Relaxed structures: KLaZr2O6

In KLaZr2O6, every La atom was replaced by Al, Y or Bi. Each began in the structure of KLaZr2O6, and the atoms and the lattice relaxed within its symmetry.

KYZr2O6 (P4/mmm), held on the lattice of KLaZr2O6, relaxed in PBEsol (Quantum ESPRESSO):
{"group": "P4/mmm", "cell": {"a": 4.089, "c": 8.298}, "sites": [["K", "1a", 0, 0, 0], ["O", "1c", 0.5, 0.5, 0], ["O", "1d", 0.5, 0.5, 0.5], ["O", "4i", 0, 0.5, 0.2949], ["Y", "1b", 0, 0, 0.5], ["Zr", "2h", 0.5, 0.5, 0.253]]}
